Relaxed structures: CdSn3Se4

In CdSn3Se4, every Se atom was replaced by S or Te. Each began in the structure of CdSn3Se4, and the atoms and the lattice relaxed within its symmetry.

CdSn3Se4 (P4/mmm), relaxed in AM05 (VASP):
{"group": "P4/mmm", "cell": {"a": 4.173, "c": 11.709}, "sites": [["Cd", "1a", 0, 0, 0], ["Se", "1c", 0.5, 0.5, 0], ["Se", "1d", 0.5, 0.5, 0.5], ["Se", "2g", 0, 0, 0.2413], ["Sn", "1b", 0, 0, 0.5], ["Sn", "2h", 0.5, 0.5, 0.2449]]}

CdSn3Se4 (P4/mmm), relaxed in r2SCAN+SOC (our DFT code):
{"group": "P4/mmm", "cell": {"a": 4.214, "c": 11.816}, "sites": [["Cd", "1a", 0, 0, 0], ["Se", "1c", 0.5, 0.5, 0], ["Se", "1d", 0.5, 0.5, 0.5], ["Se", "2g", 0, 0, 0.2394], ["Sn", "1b", 0, 0, 0.5], ["Sn", "2h", 0.5, 0.5, 0.2437]]}

CdSn3Se4 (P4/mmm), relaxed in LDA (CP2K):
{"group": "P4/mmm", "cell": {"a": 4.129, "c": 11.612}, "sites": [["Cd", "1a", 0, 0, 0], ["Se", "1c", 0.5, 0.5, 0], ["Se", "1d", 0.5, 0.5, 0.5], ["Se", "2g", 0, 0, 0.2423], ["Sn", "1b", 0, 0, 0.5], ["Sn", "2h", 0.5, 0.5, 0.2454]]}

CdSn3S4 (P4/mmm), unstable to distortion according to a learned potential, relaxed in PBEsol (our DFT code):
{"group": "P4/mmm", "cell": {"a": 4.019, "c": 11.255}, "sites": [["Cd", "1a", 0, 0, 0], ["S", "1c", 0.5, 0.5, 0], ["S", "1d", 0.5, 0.5, 0.5], ["S", "2g", 0, 0, 0.2384], ["Sn", "1b", 0, 0, 0.5], ["Sn", "2h", 0.5, 0.5, 0.2432]]}

CdSn3S4 (P4/mmm), unstable to distortion according to a learned potential, relaxed in AM05 (VASP):
{"group": "P4/mmm", "cell": {"a": 4.026, "c": 11.271}, "sites": [["Cd", "1a", 0, 0, 0], ["S", "1c", 0.5, 0.5, 0], ["S", "1d", 0.5, 0.5, 0.5], ["S", "2g", 0, 0, 0.2388], ["Sn", "1b", 0, 0, 0.5], ["Sn", "2h", 0.5, 0.5, 0.2432]]}

CdSn3S4 (P4/mmm), unstable to distortion according to a learned potential, relaxed in r2SCAN+SOC (our DFT code):
{"group": "P4/mmm", "cell": {"a": 4.066, "c": 11.388}, "sites": [["Cd", "1a", 0, 0, 0], ["S", "1c", 0.5, 0.5, 0], ["S", "1d", 0.5, 0.5, 0.5], ["S", "2g", 0, 0, 0.2363], ["Sn", "1b", 0, 0, 0.5], ["Sn", "2h", 0.5, 0.5, 0.2416]]}

CdSn3S4 (P4/mmm), unstable to distortion according to a learned potential, relaxed in HSE06 (our DFT code):
{"group": "P4/mmm", "cell": {"a": 4.071, "c": 11.393}, "sites": [["Cd", "1a", 0, 0, 0], ["S", "1c", 0.5, 0.5, 0], ["S", "1d", 0.5, 0.5, 0.5], ["S", "2g", 0, 0, 0.2354], ["Sn", "1b", 0, 0, 0.5], ["Sn", "2h", 0.5, 0.5, 0.2411]]}

CdSn3S4 (P4/mmm), unstable to distortion according to a learned potential, relaxed in LDA (CP2K):
{"group": "P4/mmm", "cell": {"a": 3.987, "c": 11.186}, "sites": [["Cd", "1a", 0, 0, 0], ["S", "1c", 0.5, 0.5, 0], ["S", "1d", 0.5, 0.5, 0.5], ["S", "2g", 0, 0, 0.2402], ["Sn", "1b", 0, 0, 0.5], ["Sn", "2h", 0.5, 0.5, 0.2441]]}

CdSn3Te4 (P4/mmm), relaxed in AM05 (VASP):
{"group": "P4/mmm", "cell": {"a": 4.396, "c": 12.489}, "sites": [["Cd", "1a", 0, 0, 0], ["Sn", "1b", 0, 0, 0.5], ["Sn", "2h", 0.5, 0.5, 0.2463], ["Te", "1c", 0.5, 0.5, 0], ["Te", "1d", 0.5, 0.5, 0.5], ["Te", "2g", 0, 0, 0.2466]]}

CdSn3Te4 (P4/mmm), relaxed in r2SCAN+SOC (our DFT code):
{"group": "P4/mmm", "cell": {"a": 4.451, "c": 12.604}, "sites": [["Cd", "1a", 0, 0, 0], ["Sn", "1b", 0, 0, 0.5], ["Sn", "2h", 0.5, 0.5, 0.2459], ["Te", "1c", 0.5, 0.5, 0], ["Te", "1d", 0.5, 0.5, 0.5], ["Te", "2g", 0, 0, 0.2449]]}

CdSn3Te4 (P4/mmm), relaxed in LDA (CP2K):
{"group": "P4/mmm", "cell": {"a": 4.359, "c": 12.398}, "sites": [["Cd", "1a", 0, 0, 0], ["Sn", "1b", 0, 0, 0.5], ["Sn", "2h", 0.5, 0.5, 0.2465], ["Te", "1c", 0.5, 0.5, 0], ["Te", "1d", 0.5, 0.5, 0.5], ["Te", "2g", 0, 0, 0.2469]]}

CdSn3S4 (P4/mmm), held on the lattice of CdSn3Se4, relaxed in r2SCAN (our DFT code):
{"group": "P4/mmm", "cell": {"a": 4.215, "c": 11.819}, "sites": [["Cd", "1a", 0, 0, 0], ["S", "1c", 0.5, 0.5, 0], ["S", "1d", 0.5, 0.5, 0.5], ["S", "2g", 0, 0, 0.2267], ["Sn", "1b", 0, 0, 0.5], ["Sn", "2h", 0.5, 0.5, 0.2335]]}

CdSn3S4 (P4/mmm), held on the lattice of CdSn3Se4, relaxed in PBEsol (our DFT code):
{"group": "P4/mmm", "cell": {"a": 4.165, "c": 11.688}, "sites": [["Cd", "1a", 0, 0, 0], ["S", "1c", 0.5, 0.5, 0], ["S", "1d", 0.5, 0.5, 0.5], ["S", "2g", 0, 0, 0.2312], ["Sn", "1b", 0, 0, 0.5], ["Sn", "2h", 0.5, 0.5, 0.2374]]}

CdSn3S4 (P4/mmm), held on the lattice of CdSn3Se4, relaxed in AM05 (VASP):
{"group": "P4/mmm", "cell": {"a": 4.173, "c": 11.708}, "sites": [["Cd", "1a", 0, 0, 0], ["S", "1c", 0.5, 0.5, 0], ["S", "1d", 0.5, 0.5, 0.5], ["S", "2g", 0, 0, 0.2311], ["Sn", "1b", 0, 0, 0.5], ["Sn", "2h", 0.5, 0.5, 0.2367]]}

CdSn3S4 (P4/mmm), held on the lattice of CdSn3Se4, relaxed in r2SCAN+SOC (our DFT code):
{"group": "P4/mmm", "cell": {"a": 4.214, "c": 11.816}, "sites": [["Cd", "1a", 0, 0, 0], ["S", "1c", 0.5, 0.5, 0], ["S", "1d", 0.5, 0.5, 0.5], ["S", "2g", 0, 0, 0.2266], ["Sn", "1b", 0, 0, 0.5], ["Sn", "2h", 0.5, 0.5, 0.2335]]}

CdSn3S4 (P4/mmm), held on the lattice of CdSn3Se4, relaxed in HSE06 (our DFT code):
{"group": "P4/mmm", "cell": {"a": 4.216, "c": 11.814}, "sites": [["Cd", "1a", 0, 0, 0], ["S", "1c", 0.5, 0.5, 0], ["S", "1d", 0.5, 0.5, 0.5], ["S", "2g", 0, 0, 0.2256], ["Sn", "1b", 0, 0, 0.5], ["Sn", "2h", 0.5, 0.5, 0.2326]]}

CdSn3S4 (P4/mmm), held on the lattice of CdSn3Se4, relaxed in LDA (CP2K):
{"group": "P4/mmm", "cell": {"a": 4.129, "c": 11.611}, "sites": [["Cd", "1a", 0, 0, 0], ["S", "1c", 0.5, 0.5, 0], ["S", "1d", 0.5, 0.5, 0.5], ["S", "2g", 0, 0, 0.2347], ["Sn", "1b", 0, 0, 0.5], ["Sn", "2h", 0.5, 0.5, 0.2397]]}
